Relaxed structures: Fe3CoPd4

One point defect at a time was put into Fe3CoPd4: Co vacancy; Pd-on-Co antisite. The perfect cell has 32 atoms. Its lattice was held, and the atoms relaxed.

Fe3CoPd4 (C2/m), spin-polarized, relaxed in r2SCAN:
{"group": "C2/m", "cell": {"a": 8.397, "b": 3.796, "c": 7.654, "beta": 117.15}, "sites": [["Co", "2c", 0, 0, 0.5], ["Fe", "2a", 0, 0, 0], ["Fe", "4i", 0.0009, 0.5, 0.7445], ["Pd", "4i", 0.2493, 0, 0.3753], ["Pd", "4i", 0.2496, 0.5, 0.1256]]}

A neutral Co vacancy in Fe3CoPd4 (C2/m), 32-atom cell, spin-polarized, relaxed in PBEsol:
{"group": "C2/m", "cell": {"a": 15.023, "b": 7.503, "c": 8.326, "beta": 116.85}, "sites": [["Co", "2a", 0, 0, 0], ["Co", "4h", 0, 0.2526, 0.5], ["Fe", "4f", 0.25, 0.25, 0.5], ["Fe", "4i", 0.1192, 0.5, 0.4993], ["Fe", "4i", 0.1242, 0, 0.4994], ["Fe", "4i", 0.2498, 0, 0.9985], ["Fe", "8j", 0.1243, 0.2452, 0.0015], ["Pd", "4i", 0.0621, 0, 0.7488], ["Pd", "4i", 0.0637, 0.5, 0.7575], ["Pd", "4i", 0.186, 0.5, 0.2483], ["Pd", "4i", 0.1881, 0, 0.2518], ["Pd", "8j", 0.0617, 0.2501, 0.2481], ["Pd", "8j", 0.1869, 0.25, 0.7495]]}

A neutral Co vacancy in Fe3CoPd4 (C2/m), 32-atom cell, spin-polarized, relaxed in r2SCAN:
{"group": "C2/m", "cell": {"a": 15.308, "b": 7.592, "c": 8.397, "beta": 117.15}, "sites": [["Co", "2b", 0, 0.5, 0], ["Co", "4h", 0, 0.243, 0.5], ["Fe", "4f", 0.25, 0.25, 0.5], ["Fe", "4i", 0.1176, 0, 0.4987], ["Fe", "4i", 0.1259, 0.5, 0.499], ["Fe", "4i", 0.2487, 0.5, 0.9976], ["Fe", "8j", 0.1236, 0.2565, 0.0012], ["Pd", "4i", 0.0608, 0.5, 0.7434], ["Pd", "4i", 0.0645, 0, 0.762], ["Pd", "4i", 0.1846, 0, 0.2452], ["Pd", "4i", 0.1891, 0.5, 0.2529], ["Pd", "8j", 0.0613, 0.25, 0.2462], ["Pd", "8j", 0.1866, 0.2499, 0.7485]]}

A neutral Pd-on-Co antisite in Fe3CoPd4 (C2/m), 32-atom cell, spin-polarized, relaxed in PBEsol:
{"group": "C2/m", "cell": {"a": 15.023, "b": 7.503, "c": 8.326, "beta": 116.85}, "sites": [["Co", "2a", 0, 0, 0], ["Co", "4h", 0, 0.248, 0.5], ["Fe", "4f", 0.25, 0.25, 0.5], ["Fe", "4i", 0.1225, 0, 0.5015], ["Fe", "4i", 0.1231, 0.5, 0.5014], ["Fe", "4i", 0.2494, 0.5, 0.9998], ["Fe", "8j", 0.1248, 0.2456, 0.0014], ["Pd", "2b", 0, 0.5, 0], ["Pd", "4i", 0.0625, 0.5, 0.7455], ["Pd", "4i", 0.0631, 0, 0.7519], ["Pd", "4i", 0.1878, 0, 0.2508], ["Pd", "4i", 0.1898, 0.5, 0.2556], ["Pd", "8j", 0.0638, 0.2469, 0.2562], ["Pd", "8j", 0.1872, 0.25, 0.7506]]}

A neutral Pd-on-Co antisite in Fe3CoPd4 (C2/m), 32-atom cell, spin-polarized, relaxed in r2SCAN:
{"group": "C2/m", "cell": {"a": 15.308, "b": 7.592, "c": 8.397, "beta": 117.15}, "sites": [["Co", "2b", 0, 0.5, 0], ["Co", "4h", 0, 0.2517, 0.5], ["Fe", "4f", 0.25, 0.25, 0.5], ["Fe", "4i", 0.1223, 0.5, 0.5013], ["Fe", "4i", 0.1227, 0, 0.5023], ["Fe", "4i", 0.2496, 0, 0], ["Fe", "8j", 0.1238, 0.2536, 0.0013], ["Pd", "2a", 0, 0, 0], ["Pd", "4i", 0.0624, 0, 0.7465], ["Pd", "4i", 0.063, 0.5, 0.7521], ["Pd", "4i", 0.1877, 0.5, 0.2502], ["Pd", "4i", 0.1895, 0, 0.255], ["Pd", "8j", 0.0638, 0.2527, 0.2561], ["Pd", "8j", 0.1871, 0.25, 0.7505]]}
